Computed properties of Ag2BiSb (Pmma)

This crystal was built from CuBi (Pmma) by replacing Cu by Ag, then making a 1 + 1 superlattice of Bi and Sb (010) planes.

How was it computed?
The geometry is from r2SCAN (VASP, 450 eV cutoff) under symmetry constraints. Values from PBEsol (VASP) and the machine-learned potential PET-OMAD-S follow a separate relaxation.

Computing times, on virtual CPUs of a shared Intel Xeon server
Method | k-points | One run
r2SCAN (VASP) | 9×7×5 | 3.3 min on 4 CPUs
PBEsol (VASP) | 9×7×5 | 2.5 min on 2 CPUs
rSCAN (VASP) | 9×7×5 | 4.6 min on 2 CPUs
mBEEF (VASP) | 9×7×5 | 5.4 min on 2 CPUs
PET-OMAD-S | n/a | under 1 s on 1 CPU
One run is the wall time to compute the 8-atom cell from scratch, at fixed geometry with those k-points, plus any analysis of its bands, orbitals and charges, which differs between methods.

Optical values are for the mean permittivity over polarisations, from direct transitions, broadened by 0.1 eV or more, and lack excitons, local fields and phonons. They have a k-mesh of their own (14×10×8), which can leave them a few per cent off. Free electrons have Gaussian fillings of 0.2 eV here, and an assumed damping of 0.1 eV. In tests on known metals, the reflectance of orange or red light was typically 5 points off, but up to 30 in coloured ones such as copper and gold. In tests on known crystals, the index and extinction at 193 nm were typically 0.1 off, and at times 0.6. The density of states is a broadened average over interpolated bands, and can be 20% or more from the value at the Fermi level itself.

What does the calculation predict?
Formation energy (eV/atom): r2SCAN gives 0.119, PBEsol gives 0.065, PET-OMAD-S gives 0.064
Volume per atom (Å³): r2SCAN gives 23.77, PBEsol gives 22.90, PET-OMAD-S gives 22.80
Reflectance at 589 nm (%): r2SCAN gives 76.6, PBEsol gives 72.6
Refractive index at 589 nm: r2SCAN gives 1.74, PBEsol gives 1.99
Extinction coefficient at 193 nm: r2SCAN gives 1.81, PBEsol gives 1.94
Bulk modulus (GPa): PET-OMAD-S gives 72
Density of states within 0.4 eV of E_F (states/eV per atom): r2SCAN gives 0.41, PBEsol gives 0.43

It has no band gap in r2SCAN. Local-orbital BLYP in the program SIESTA disagrees on the volume per atom, giving 26.16 Å³.

What is known of its stability?
At 0 K, PET-OMAD-S finds a vibration that is very soft or unstable. In r2SCAN it is unstable against its elements.

Where are the atoms?
The crystal is orthorhombic (Pmma). Its primitive cell in extended XYZ format, in Å:
8
Lattice="0 0 -4.1544 0 -5.9316 0 -7.7173 0 0" pbc="T T T"
Ag 0 -2.966 0
Ag 0 0 0
Ag -6.219 -1.483 -2.077
Ag -1.498 -4.449 -2.077
Sb -4.262 -1.483 0
Sb -3.455 -4.449 0
Bi -1.741 -1.483 -2.077
Bi -5.977 -4.449 -2.077